Relaxed structures: Mg3ZnO4

One point defect at a time was put into Mg3ZnO4: Mg vacancy (site 1 of 2); Zn vacancy. The perfect cell has 32 atoms. Its lattice was held, and the atoms relaxed.

A neutral Mg vacancy (site 1 of 2) in Mg3ZnO4 (Cmmm), 32-atom cell, spin-polarized, relaxed in r2SCAN (VASP):
{"group": "Fmmm", "cell": {"a": 5.969, "b": 11.917, "c": 16.861}, "sites": [["Mg", "4a", 0, 0, 0], ["Mg", "8c", 0, 0.25, 0.25], ["Mg", "32p", 0.246, 0.124, 0.3762], ["O", "8i", 0, 0, 0.1239], ["O", "8i", 0, 0, 0.368], ["O", "16k", 0.25, 0.1279, 0.25], ["O", "16m", 0, 0.249, 0.373], ["O", "16o", 0.2338, 0.1316, 0], ["Zn", "8h", 0, 0.2418, 0.5], ["Zn", "8i", 0, 0, 0.2484]]}
